Relaxed structures: Hf2S3Te

In Hf2S3Te, every Hf atom was replaced by Ti, Ge or Zr. Each began in the structure of Hf2S3Te, and the atoms and the lattice relaxed within its symmetry.

Hf2S3Te (P3m1), relaxed in r2SCAN+rVV10 (our DFT code):
{"group": "P3m1", "cell": {"a": 3.705, "c": 12.288}, "sites": [["Hf", "1b", "1/3", "2/3", 0.5084], ["Hf", "1b", "1/3", "2/3", 0.9759], ["S", "1a", 0, 0, 0.6228], ["S", "1c", "2/3", "1/3", 0.3937], ["S", "1c", "2/3", "1/3", 0.8676], ["Te", "1a", 0, 0, 0.1316]]}

Hf2S3Te (P3m1), relaxed in vdW-DF-C09 (SIESTA):
{"group": "P3m1", "cell": {"a": 3.647, "c": 11.909}, "sites": [["Hf", "1b", "1/3", "2/3", 0.5083], ["Hf", "1b", "1/3", "2/3", 0.9751], ["S", "1a", 0, 0, 0.6286], ["S", "1c", "2/3", "1/3", 0.3873], ["S", "1c", "2/3", "1/3", 0.861], ["Te", "1a", 0, 0, 0.1398]]}

Ti2S3Te (P3m1), relaxed in r2SCAN+rVV10 (our DFT code):
{"group": "P3m1", "cell": {"a": 3.49, "c": 12.077}, "sites": [["S", "1a", 0, 0, 0.6243], ["S", "1c", "2/3", "1/3", 0.3959], ["S", "1c", "2/3", "1/3", 0.8673], ["Te", "1a", 0, 0, 0.1303], ["Ti", "1b", "1/3", "2/3", 0.5104], ["Ti", "1b", "1/3", "2/3", 0.9719]]}

Ge2S3Te (P3m1), relaxed in r2SCAN+rVV10 (our DFT code):
{"group": "P3m1", "cell": {"a": 3.44, "c": 12.641}, "sites": [["Ge", "1b", "1/3", "2/3", 0.5095], ["Ge", "1b", "1/3", "2/3", 0.9651], ["S", "1a", 0, 0, 0.6183], ["S", "1c", "2/3", "1/3", 0.3999], ["S", "1c", "2/3", "1/3", 0.8602], ["Te", "1a", 0, 0, 0.147]]}

Ge2S3Te (P3m1), relaxed in rVV10 (our DFT code):
{"group": "P3m1", "cell": {"a": 3.515, "c": 12.661}, "sites": [["Ge", "1b", "1/3", "2/3", 0.511], ["Ge", "1b", "1/3", "2/3", 0.9593], ["S", "1a", 0, 0, 0.6221], ["S", "1c", "2/3", "1/3", 0.3986], ["S", "1c", "2/3", "1/3", 0.8528], ["Te", "1a", 0, 0, 0.1561]]}

Zr2S3Te (P3m1), relaxed in r2SCAN+rVV10 (our DFT code):
{"group": "P3m1", "cell": {"a": 3.744, "c": 12.258}, "sites": [["S", "1a", 0, 0, 0.6234], ["S", "1c", "2/3", "1/3", 0.3927], ["S", "1c", "2/3", "1/3", 0.8669], ["Te", "1a", 0, 0, 0.1334], ["Zr", "1b", "1/3", "2/3", 0.5082], ["Zr", "1b", "1/3", "2/3", 0.9754]]}

Zr2S3Te (P3m1), relaxed in rVV10 (our DFT code):
{"group": "P3m1", "cell": {"a": 3.767, "c": 12.233}, "sites": [["S", "1a", 0, 0, 0.6256], ["S", "1c", "2/3", "1/3", 0.3908], ["S", "1c", "2/3", "1/3", 0.8644], ["Te", "1a", 0, 0, 0.1365], ["Zr", "1b", "1/3", "2/3", 0.5086], ["Zr", "1b", "1/3", "2/3", 0.9742]]}

Zr2S3Te (P3m1), relaxed in vdW-DF-C09 (SIESTA):
{"group": "P3m1", "cell": {"a": 3.673, "c": 11.919}, "sites": [["S", "1a", 0, 0, 0.6295], ["S", "1c", "2/3", "1/3", 0.3858], ["S", "1c", "2/3", "1/3", 0.86], ["Te", "1a", 0, 0, 0.1418], ["Zr", "1b", "1/3", "2/3", 0.508], ["Zr", "1b", "1/3", "2/3", 0.9749]]}

Ge2S3Te (P3m1), held on the lattice of Hf2S3Te, relaxed in r2SCAN+rVV10 (our DFT code):
{"group": "P3m1", "cell": {"a": 3.705, "c": 12.287}, "sites": [["Ge", "1b", "1/3", "2/3", 0.5112], ["Ge", "1b", "1/3", "2/3", 0.9747], ["S", "1a", 0, 0, 0.6175], ["S", "1c", "2/3", "1/3", 0.4037], ["S", "1c", "2/3", "1/3", 0.8689], ["Te", "1a", 0, 0, 0.1241]]}

Ge2S3Te (P3m1), held on the lattice of Hf2S3Te, relaxed in rVV10 (our DFT code):
{"group": "P3m1", "cell": {"a": 3.736, "c": 12.263}, "sites": [["Ge", "1b", "1/3", "2/3", 0.5122], ["Ge", "1b", "1/3", "2/3", 0.9579], ["S", "1a", 0, 0, 0.6233], ["S", "1c", "2/3", "1/3", 0.3994], ["S", "1c", "2/3", "1/3", 0.8525], ["Te", "1a", 0, 0, 0.1547]]}
